Relaxed structures: TaW2Mo

In TaW2Mo, every Mo atom was replaced by Nb or Ru. Each began in the structure of TaW2Mo, and the atoms and the lattice relaxed within its symmetry.

TaW2Mo (F-43m), relaxed in LDA (GPAW):
{"group": "F-43m", "cell": {"a": 6.3}, "sites": [["Mo", "4a", 0, 0, 0], ["Ta", "4c", 0.25, 0.25, 0.25], ["W", "4b", 0, 0, 0.5], ["W", "4d", 0.25, 0.25, 0.75]]}

TaW2Mo (F-43m), relaxed in LAK (VASP):
{"group": "F-43m", "cell": {"a": 6.446}, "sites": [["Mo", "4a", 0, 0, 0], ["Ta", "4c", 0.25, 0.25, 0.25], ["W", "4b", 0, 0, 0.5], ["W", "4d", 0.25, 0.25, 0.75]]}

TaW2Mo (F-43m), relaxed in vdW-DF (SIESTA):
{"group": "F-43m", "cell": {"a": 6.463}, "sites": [["Mo", "4a", 0, 0, 0], ["Ta", "4c", 0.25, 0.25, 0.25], ["W", "4b", 0, 0, 0.5], ["W", "4d", 0.25, 0.25, 0.75]]}

TaW2Nb (F-43m), relaxed in LAK (VASP):
{"group": "F-43m", "cell": {"a": 6.526}, "sites": [["Nb", "4a", 0, 0, 0], ["Ta", "4c", 0.25, 0.25, 0.25], ["W", "4b", 0, 0, 0.5], ["W", "4d", 0.25, 0.25, 0.75]]}

TaW2Nb (F-43m), relaxed in vdW-DF (SIESTA):
{"group": "F-43m", "cell": {"a": 6.529}, "sites": [["Nb", "4a", 0, 0, 0], ["Ta", "4c", 0.25, 0.25, 0.25], ["W", "4b", 0, 0, 0.5], ["W", "4d", 0.25, 0.25, 0.75]]}

TaW2Ru (F-43m), relaxed in LDA (GPAW):
{"group": "F-43m", "cell": {"a": 6.245}, "sites": [["Ru", "4a", 0, 0, 0], ["Ta", "4c", 0.25, 0.25, 0.25], ["W", "4b", 0, 0, 0.5], ["W", "4d", 0.25, 0.25, 0.75]]}

TaW2Ru (F-43m), relaxed in LAK (VASP):
{"group": "F-43m", "cell": {"a": 6.383}, "sites": [["Ru", "4a", 0, 0, 0], ["Ta", "4c", 0.25, 0.25, 0.25], ["W", "4b", 0, 0, 0.5], ["W", "4d", 0.25, 0.25, 0.75]]}

TaW2Ru (F-43m), relaxed in vdW-DF (SIESTA):
{"group": "F-43m", "cell": {"a": 6.415}, "sites": [["Ru", "4a", 0, 0, 0], ["Ta", "4c", 0.25, 0.25, 0.25], ["W", "4b", 0, 0, 0.5], ["W", "4d", 0.25, 0.25, 0.75]]}

TaW2Nb (F-43m), held on the lattice of TaW2Mo, relaxed in LDA (GPAW):
{"group": "F-43m", "cell": {"a": 6.3}, "sites": [["Nb", "4a", 0, 0, 0], ["Ta", "4c", 0.25, 0.25, 0.25], ["W", "4b", 0, 0, 0.5], ["W", "4d", 0.25, 0.25, 0.75]]}

TaW2Nb (F-43m), held on the lattice of TaW2Mo, relaxed in LAK (VASP):
{"group": "F-43m", "cell": {"a": 6.446}, "sites": [["Nb", "4a", 0, 0, 0], ["Ta", "4c", 0.25, 0.25, 0.25], ["W", "4b", 0, 0, 0.5], ["W", "4d", 0.25, 0.25, 0.75]]}

TaW2Nb (F-43m), held on the lattice of TaW2Mo, relaxed in vdW-DF (SIESTA):
{"group": "F-43m", "cell": {"a": 6.463}, "sites": [["Nb", "4a", 0, 0, 0], ["Ta", "4c", 0.25, 0.25, 0.25], ["W", "4b", 0, 0, 0.5], ["W", "4d", 0.25, 0.25, 0.75]]}
